Relaxed structures: UPt3

Films of UPt3 were cut with (0001) or (10-10) faces. Each has the bulk's composition, and bare surfaces. The in-plane lattice was held at the bulk's, and all atoms relaxed.

UPt3 (P63/mmc), spin-polarized, relaxed in PBEsol (our DFT code):
{"group": "P6_3/mmc", "cell": {"a": 5.67, "c": 4.962}, "sites": [["Pt", "6h", 0.1653, 0.3307, 0.75], ["U", "2c", "1/3", "2/3", 0.25]]}

UPt3 (P63/mmc), spin-polarized, relaxed in LDA (our DFT code):
{"group": "P6_3/mmc", "cell": {"a": 5.622, "c": 4.95}, "sites": [["Pt", "6h", 0.1656, 0.3313, 0.75], ["U", "2c", "1/3", "2/3", 0.25]]}

UPt3 (P63/mmc), spin-polarized, relaxed in r2SCAN (VASP) (doubtful):
{"group": "P6_3/mmc", "cell": {"a": 5.777, "c": 4.936}, "sites": [["Pt", "6h", 0.1631, 0.3262, 0.75], ["U", "2c", "1/3", "2/3", 0.25]]}

The (0001) surface of UPt3 (P63/mmc), 9.9 Å film, spin-polarized, relaxed in PBEsol (our DFT code):
16
Lattice="5.6698 0 0 -2.8349 4.9102 0 0 0 20.443" pbc="T T F"
U 0 3.273 6.524
Pt 1.433 0.827 6.615
Pt 4.237 0.827 6.615
Pt 2.835 3.256 6.615
Pt 0 1.628 8.999
U 2.835 1.637 9.011
Pt -1.425 4.096 8.999
Pt 1.425 4.096 8.999
Pt 1.41 0.814 11.444
Pt 4.26 0.814 11.444
U 0 3.273 11.432
Pt 2.835 3.282 11.444
Pt 0 1.654 13.828
Pt -1.402 4.083 13.828
Pt 1.402 4.083 13.828
U 2.835 1.637 13.919

The (0001) surface of UPt3 (P63/mmc), 9.9 Å film, spin-polarized, relaxed in LDA (our DFT code):
16
Lattice="5.6221 0 0 -2.8111 4.8689 0 0 0 20.443" pbc="T T F"
U 0 3.246 6.526
Pt 1.419 0.819 6.625
Pt 4.204 0.819 6.625
Pt 2.811 3.231 6.625
Pt 0 1.616 8.999
U 2.811 1.623 9.015
Pt -1.412 4.061 8.999
Pt 1.412 4.061 8.999
Pt 1.4 0.808 11.444
Pt 4.223 0.808 11.444
U 0 3.246 11.428
Pt 2.811 3.253 11.444
Pt 0 1.638 13.818
Pt -1.393 4.05 13.818
Pt 1.393 4.05 13.818
U 2.811 1.623 13.917

The (0001) surface of UPt3 (P63/mmc), 9.9 Å film, spin-polarized, relaxed in r2SCAN (VASP) (doubtful):
16
Lattice="5.7778 0 0 -2.8889 5.0038 0 0 0 20.443" pbc="T T F"
U 0 3.336 6.529
Pt 1.478 0.853 6.603
Pt 4.3 0.853 6.603
Pt 2.889 3.297 6.603
Pt 0 1.646 8.996
U 2.889 1.668 9.006
Pt -1.464 4.181 8.996
Pt 1.464 4.181 8.996
Pt 1.425 0.823 11.447
Pt 4.353 0.823 11.447
U 0 3.336 11.437
Pt 2.889 3.358 11.447
Pt 0 1.707 13.84
Pt -1.411 4.15 13.84
Pt 1.411 4.15 13.84
U 2.889 1.668 13.914

The (10-10) surface of UPt3 (P63/mmc), 9.8 Å film, spin-polarized, relaxed in PBEsol (our DFT code):
16
Lattice="4.9621 0 0 0 5.6698 0 0 0 21.1836" pbc="T T F"
U 1.241 0 6.595
Pt 1.241 2.835 6.753
Pt 3.722 1.421 7.214
Pt 3.722 4.249 7.214
Pt 1.241 1.418 9.08
Pt 1.241 4.252 9.08
U 3.722 0 9.615
Pt 3.722 2.835 9.719
Pt 1.241 0 11.465
U 1.241 2.835 11.568
Pt 3.722 1.417 12.103
Pt 3.722 4.253 12.103
Pt 1.241 1.414 13.969
Pt 1.241 4.256 13.969
Pt 3.722 0 14.431
U 3.722 2.835 14.589

The (10-10) surface of UPt3 (P63/mmc), 9.8 Å film, spin-polarized, relaxed in LDA (our DFT code):
16
Lattice="4.9496 0 0 0 5.6221 0 0 0 21.1836" pbc="T T F"
U 1.237 0 6.628
Pt 1.237 2.811 6.782
Pt 3.712 1.408 7.231
Pt 3.712 4.214 7.231
Pt 1.237 1.407 9.095
Pt 1.237 4.216 9.095
U 3.712 0 9.617
Pt 3.712 2.811 9.718
Pt 1.237 0 11.465
U 1.237 2.811 11.567
Pt 3.712 1.404 12.089
Pt 3.712 4.218 12.089
Pt 1.237 1.403 13.953
Pt 1.237 4.219 13.953
Pt 3.712 0 14.402
U 3.712 2.811 14.556
